Relaxed structures: Ba4Zn2Si4SO13

A second S atom was put on O sites at different distances from the first, in S-doped Ba2ZnSi2O7. All runs used one cell of 24 atoms, in which the atoms and the lattice relaxed.

Ba4Zn2Si4SO13 (P1), relaxed in HSE06:
24
Lattice="4.3987 -5.483 -0.0047 4.2882 5.3961 0.2234 -2.9523 0.1997 7.9584" pbc="T T T"
O 3.868 -1.643 0.193
Ba 6.634 -0.549 0.446
O 4.883 3.995 1.204
Si 4.925 2.401 1.38
S 1.134 1.899 1.819
O 6.302 1.723 1.93
Zn 3.532 -2.48 1.957
O 3.935 2.046 2.69
Si 2.48 2.559 3.296
O 2.452 4.156 3.376
O 3.348 -1.531 3.648
Ba 0.642 -0.419 3.8
Ba 5.249 0.466 4.448
O 2.263 1.684 4.635
O 3.423 -3.945 4.962
Si 3.426 -2.339 5.069
O 2.018 -1.833 5.821
O -0.571 -1.773 6.037
O 4.646 -1.735 5.98
Zn 1.946 2.711 6.277
Si 0.762 -2.347 6.801
O 0.828 -3.95 6.89
Ba -0.847 0.469 7.478
O 1.537 1.791 7.987

Ba4Zn2Si4SO13 (P1), relaxed in PBEsol:
24
Lattice="4.3737 -5.4389 -0.0139 4.2605 5.3504 0.2213 -2.9433 0.2051 7.9053" pbc="T T T"
O 3.847 -1.607 0.191
Ba 6.579 -0.558 0.448
O 4.843 3.988 1.186
Si 4.899 2.385 1.371
S 1.126 1.877 1.778
Zn 3.533 -2.458 1.942
O 6.283 1.697 1.923
O 3.921 2.035 2.702
Si 2.442 2.543 3.282
O 2.412 4.151 3.35
O 3.345 -1.479 3.599
Ba 0.634 -0.426 3.751
Ba 5.214 0.477 4.426
O 2.216 1.646 4.619
O 3.41 -3.929 4.895
Si 3.413 -2.314 5.016
O 1.994 -1.802 5.756
O -0.589 -1.758 5.97
O 4.619 -1.704 5.96
Zn 1.917 2.684 6.247
O 0.831 -3.942 6.848
Si 0.748 -2.332 6.752
Ba -0.854 0.473 7.403
O 1.509 1.751 7.935

Ba4Zn2Si4SO13 (P1), relaxed in r2SCAN:
24
Lattice="4.3919 -5.4792 0.0031 4.2793 5.3902 0.2111 -2.9506 0.1859 7.9352" pbc="T T T"
O 3.842 -1.634 0.209
Ba 6.603 -0.564 0.439
O 4.871 3.991 1.182
Si 4.916 2.395 1.363
S 1.103 1.887 1.807
O 6.289 1.722 1.935
Zn 3.522 -2.474 1.965
O 3.91 2.039 2.66
Si 2.456 2.545 3.277
O 2.425 4.144 3.36
O 3.339 -1.519 3.646
Ba 0.643 -0.448 3.78
Ba 5.227 0.48 4.432
O 2.263 1.66 4.618
O 3.427 -3.946 4.933
Si 3.434 -2.341 5.061
O 2.039 -1.835 5.84
O -0.558 -1.795 5.998
O 4.66 -1.745 5.972
Zn 1.953 2.694 6.251
Si 0.764 -2.358 6.795
O 0.834 -3.962 6.886
Ba -0.857 0.466 7.435
O 1.544 1.761 7.947

Ba4Zn2Si4SO13 (P1), relaxed in r2SCAN+SOC:
24
Lattice="4.3921 -5.4788 0.0032 4.2788 5.3892 0.2105 -2.951 0.1855 7.9347" pbc="T T T"
O 3.84 -1.634 0.21
Ba 6.603 -0.564 0.438
O 4.87 3.989 1.182
Si 4.915 2.394 1.362
S 1.102 1.886 1.807
O 6.288 1.721 1.934
Zn 3.522 -2.474 1.966
O 3.909 2.038 2.658
Si 2.455 2.544 3.276
O 2.425 4.143 3.359
O 3.338 -1.52 3.646
Ba 0.643 -0.448 3.78
Ba 5.226 0.479 4.43
O 2.263 1.659 4.617
O 3.426 -3.946 4.933
Si 3.434 -2.341 5.061
O 2.04 -1.834 5.842
O -0.557 -1.795 5.998
O 4.661 -1.744 5.971
Zn 1.952 2.693 6.249
Si 0.764 -2.358 6.795
O 0.834 -3.962 6.885
Ba -0.858 0.465 7.435
O 1.544 1.76 7.945

Ba2ZnSi2SO6 (P1), close pair, relaxed in HSE06:
24
Lattice="4.4458 -5.515 0.1397 4.3 5.3949 -0.1209 -3.1693 -0.1619 8.4231" pbc="T T T"
Ba 6.74 -0.407 0.157
O 4.121 -1.575 0.326
Si 4.966 2.442 0.741
O 4.635 3.991 0.661
O 6.428 1.991 1.201
Zn 3.533 -2.367 2.122
S 0.662 1.52 2.134
S 3.902 1.382 2.327
Si 2.212 2.278 3.327
O 2.326 3.862 3.445
O 3.081 -1.872 4.004
Ba 0.496 -0.683 4.315
O 2.237 1.43 4.708
Ba 5.195 0.133 4.791
Si 3.304 -2.623 5.447
O 3.308 -4.233 5.472
O 4.618 -1.974 6.188
Zn 1.886 2.5 6.288
O 1.992 -2.064 6.358
O -0.621 -1.988 6.628
O 0.805 -4.194 7.392
Si 0.729 -2.586 7.369
O 1.404 1.422 7.839
Ba -1.041 0.231 8.064

Ba2ZnSi2SO6 (P1), close pair, relaxed in PBEsol:
24
Lattice="4.5426 -5.4739 0.0932 4.283 5.2664 -0.049 -3.17 -0.04 8.2147" pbc="T T T"
O 4.019 -1.542 0.288
Ba 6.855 -0.553 0.295
Si 5.03 2.276 0.896
O 4.768 3.858 0.874
O 6.434 1.744 1.494
S 0.653 1.626 1.896
Zn 3.562 -2.31 2.073
S 3.78 1.202 2.315
Si 2.15 2.311 3.189
O 2.356 3.905 3.232
O 3.229 -1.737 3.908
Ba 0.561 -0.638 4.049
O 2.033 1.501 4.591
Ba 5.35 0.138 4.655
O 3.425 -4.154 5.316
Si 3.42 -2.534 5.339
O 4.721 -1.899 6.139
O 2.077 -1.976 6.211
Zn 1.909 2.53 6.198
O -0.566 -1.874 6.297
Si 0.742 -2.483 7.131
O 0.789 -4.098 7.175
O 1.532 1.43 7.726
Ba -0.963 0.306 7.819

Ba2ZnSi2SO6 (P1), close pair, relaxed in r2SCAN:
24
Lattice="4.485 -5.5034 0.1299 4.2956 5.3496 -0.1026 -3.1724 -0.1286 8.3434" pbc="T T T"
Ba 6.78 -0.475 0.242
O 4.085 -1.558 0.321
O 4.687 3.936 0.721
Si 4.997 2.377 0.779
O 6.436 1.916 1.309
Zn 3.545 -2.321 2.108
S 0.624 1.555 2.064
S 3.843 1.305 2.288
Si 2.181 2.279 3.263
O 2.323 3.868 3.342
O 3.141 -1.828 3.98
Ba 0.522 -0.69 4.216
Ba 5.231 0.143 4.74
O 2.19 1.448 4.654
O 3.36 -4.213 5.417
Si 3.356 -2.601 5.415
O 4.668 -1.964 6.174
Zn 1.902 2.505 6.241
O 2.036 -2.051 6.319
O -0.59 -1.966 6.502
O 0.805 -4.166 7.332
Si 0.739 -2.557 7.29
O 1.471 1.407 7.775
Ba -1.033 0.261 7.956

Ba2ZnSi2SO6 (P1), close pair, relaxed in r2SCAN+SOC:
24
Lattice="4.4825 -5.503 0.1304 4.2951 5.3507 -0.1048 -3.1731 -0.1311 8.3465" pbc="T T T"
Ba 6.777 -0.471 0.24
O 4.086 -1.558 0.322
O 4.683 3.938 0.715
Si 4.994 2.379 0.775
O 6.434 1.921 1.303
Zn 3.544 -2.32 2.108
S 0.622 1.551 2.068
S 3.843 1.307 2.286
Si 2.18 2.277 3.264
O 2.321 3.866 3.343
O 3.137 -1.83 3.982
Ba 0.52 -0.691 4.222
Ba 5.227 0.142 4.741
O 2.193 1.446 4.655
O 3.357 -4.214 5.419
Si 3.353 -2.602 5.416
O 4.666 -1.965 6.174
Zn 1.901 2.503 6.241
O 2.034 -2.052 6.321
O -0.592 -1.968 6.507
O 0.805 -4.167 7.335
Si 0.738 -2.559 7.294
O 1.467 1.405 7.774
Ba -1.038 0.26 7.96

Ba2ZnSi2SO6 (P1), middle pair, relaxed in HSE06:
24
Lattice="4.4374 -5.5198 -0.014 4.3894 5.4838 0.2775 -2.9602 0.2289 8.0708" pbc="T T T"
O 4.047 -1.634 0.115
O 4.889 4.149 1.277
Si 4.863 2.553 1.427
S 1.325 2.027 1.922
Zn 3.801 -2.305 1.968
S 6.632 1.555 1.996
O 4.045 2.217 2.855
Si 2.576 2.632 3.509
O 3.451 -1.476 3.685
Ba 0.577 -0.348 3.826
O 2.519 4.197 3.763
Ba 5.31 0.51 4.607
O 2.355 1.678 4.8
O 3.479 -3.938 5.017
Si 3.458 -2.332 5.08
O 2.019 -1.832 5.805
O 4.678 -1.741 6.018
O -0.596 -1.814 6.233
Zn 1.997 2.782 6.395
O 0.936 -3.963 6.938
Si 0.812 -2.359 6.871
Ba -0.88 0.503 7.588
Ba 3.803 -0.574 8.233
O 1.342 2.058 8.154

Ba2ZnSi2SO6 (P1), middle pair, relaxed in PBEsol:
24
Lattice="4.4029 -5.469 -0.0327 4.3603 5.4383 0.2816 -2.9503 0.2438 8.0133" pbc="T T T"
O 4.026 -1.588 0.101
O 4.842 4.147 1.26
Si 4.841 2.54 1.424
Zn 3.795 -2.265 1.941
S 1.322 2.004 1.883
S 6.62 1.552 1.988
O 4.038 2.213 2.874
Si 2.539 2.617 3.498
O 3.433 -1.411 3.626
O 2.473 4.194 3.739
Ba 0.565 -0.35 3.771
Ba 5.267 0.53 4.581
O 2.311 1.642 4.786
O 3.45 -3.915 4.939
Si 3.43 -2.3 5.013
O 1.978 -1.797 5.724
O 4.638 -1.706 5.98
O -0.627 -1.787 6.169
Zn 1.961 2.759 6.365
Si 0.788 -2.332 6.815
O 0.93 -3.944 6.891
Ba -0.882 0.517 7.513
O 1.312 2.026 8.104
Ba 3.754 -0.545 8.174

Ba2ZnSi2SO6 (P1), middle pair, relaxed in r2SCAN:
24
Lattice="4.4016 -5.4857 -0.0209 4.4081 5.4937 0.2869 -2.9501 0.2265 8.0423" pbc="T T T"
O 4.001 -1.598 0.114
O 4.877 4.158 1.243
Si 4.885 2.562 1.423
S 1.336 2.042 1.907
Zn 3.792 -2.252 1.968
S 6.666 1.61 2.043
O 4.053 2.237 2.848
Si 2.579 2.637 3.503
O 3.446 -1.423 3.677
Ba 0.569 -0.358 3.786
O 2.511 4.202 3.763
Ba 5.286 0.554 4.618
O 2.372 1.672 4.793
O 3.463 -3.908 4.977
Si 3.45 -2.302 5.062
O 2.011 -1.805 5.792
O 4.665 -1.727 6.019
O -0.607 -1.808 6.178
Zn 2.015 2.788 6.382
Si 0.794 -2.336 6.845
O 0.921 -3.94 6.926
Ba -0.877 0.522 7.543
O 1.417 2.007 8.131
Ba 3.738 -0.493 8.202

Ba2ZnSi2SO6 (P1), middle pair, relaxed in r2SCAN+SOC:
24
Lattice="4.3967 -5.4801 -0.0225 4.4132 5.4963 0.2901 -2.9485 0.2273 8.0399" pbc="T T T"
O 3.995 -1.593 0.113
O 4.875 4.156 1.236
Si 4.89 2.561 1.423
S 1.342 2.048 1.905
Zn 3.792 -2.243 1.968
S 6.674 1.619 2.054
O 4.057 2.236 2.847
Si 2.584 2.639 3.503
O 3.45 -1.415 3.679
Ba 0.567 -0.354 3.781
O 2.517 4.204 3.763
Ba 5.288 0.559 4.621
O 2.376 1.675 4.793
O 3.462 -3.901 4.976
Si 3.449 -2.295 5.063
O 2.008 -1.799 5.789
O 4.661 -1.722 6.024
O -0.61 -1.803 6.174
Zn 2.019 2.791 6.382
Si 0.791 -2.33 6.842
O 0.917 -3.933 6.923
Ba -0.878 0.526 7.541
O 1.436 1.995 8.13
Ba 3.727 -0.473 8.199

Ba2ZnSi2SO6 (P1), far pair, relaxed in HSE06:
24
Lattice="4.5126 -5.397 -0.0804 4.4984 5.3949 0.1819 -3.1742 0.1895 8.2173" pbc="T T T"
O 3.423 -1.728 0.263
Ba 7.113 -0.359 0.642
Si 5.063 2.435 1.32
O 5.026 4.041 1.26
S 1.021 1.967 1.897
Zn 3.45 -2.462 2.037
O 6.373 1.754 2.044
O 3.904 1.96 2.447
Si 2.571 2.539 3.249
O 2.627 4.138 3.353
O 3.287 -1.517 3.702
Ba 0.613 -0.378 3.929
Ba 5.381 0.525 4.429
O 2.472 1.646 4.589
O 3.451 -3.9 5.056
Si 3.666 -2.311 5.071
O 5.066 -1.767 5.663
O -0.655 -1.779 6.081
Zn 2.126 2.588 6.305
S 2.317 -1.334 6.485
O 0.713 -3.919 7.062
Si 0.489 -2.333 7.099
Ba -1.074 0.55 7.738
O 1.618 1.892 8.104

Ba2ZnSi2SO6 (P1), far pair, relaxed in PBEsol:
24
Lattice="4.4928 -5.3428 -0.0699 4.4634 5.3278 0.1745 -3.1515 0.1799 8.1521" pbc="T T T"
O 3.36 -1.72 0.265
Ba 7.077 -0.381 0.647
Si 5.041 2.401 1.319
O 4.995 4.017 1.258
S 1.014 1.951 1.835
Zn 3.461 -2.447 2.035
O 6.352 1.706 2.052
O 3.887 1.921 2.46
Si 2.53 2.509 3.235
O 2.59 4.118 3.338
O 3.285 -1.47 3.667
Ba 0.615 -0.39 3.874
Ba 5.355 0.531 4.407
O 2.405 1.587 4.566
O 3.439 -3.884 5.009
Si 3.656 -2.284 5.041
O 5.054 -1.735 5.661
O -0.644 -1.787 5.986
Zn 2.106 2.53 6.27
S 2.3 -1.293 6.438
O 0.745 -3.929 6.996
Si 0.495 -2.335 7.032
Ba -1.061 0.536 7.647
O 1.599 1.827 8.041

Ba2ZnSi2SO6 (P1), far pair, relaxed in r2SCAN:
24
Lattice="4.514 -5.3828 -0.0595 4.4865 5.3691 0.1665 -3.1654 0.1658 8.1908" pbc="T T T"
O 3.396 -1.743 0.27
Ba 7.105 -0.374 0.651
Si 5.06 2.418 1.319
O 5.023 4.027 1.256
S 1.005 1.959 1.868
Zn 3.461 -2.46 2.047
O 6.364 1.746 2.065
O 3.886 1.943 2.431
Si 2.548 2.517 3.234
O 2.603 4.116 3.347
O 3.326 -1.505 3.702
Ba 0.617 -0.411 3.893
Ba 5.364 0.527 4.435
O 2.448 1.611 4.569
O 3.464 -3.905 5.037
Si 3.682 -2.315 5.072
O 5.074 -1.781 5.7
O -0.647 -1.815 6.045
Zn 2.123 2.54 6.286
S 2.309 -1.338 6.466
O 0.734 -3.946 7.036
Si 0.493 -2.36 7.076
Ba -1.051 0.533 7.692
O 1.635 1.84 8.078

Ba2ZnSi2SO6 (P1), far pair, relaxed in r2SCAN+SOC:
24
Lattice="4.5143 -5.3832 -0.0601 4.4851 5.3682 0.1661 -3.1659 0.1663 8.1924" pbc="T T T"
O 3.396 -1.742 0.271
Ba 7.105 -0.373 0.652
Si 5.058 2.417 1.317
O 5.022 4.026 1.256
S 1.001 1.957 1.871
Zn 3.459 -2.459 2.047
O 6.361 1.745 2.064
O 3.883 1.941 2.427
Si 2.547 2.516 3.233
O 2.603 4.115 3.347
O 3.321 -1.507 3.703
Ba 0.617 -0.412 3.896
Ba 5.363 0.527 4.434
O 2.451 1.61 4.569
O 3.463 -3.907 5.039
Si 3.681 -2.316 5.072
O 5.074 -1.783 5.696
O -0.646 -1.813 6.046
Zn 2.123 2.54 6.285
S 2.311 -1.339 6.469
O 0.733 -3.945 7.038
Si 0.493 -2.359 7.078
Ba -1.052 0.535 7.695
O 1.634 1.841 8.077
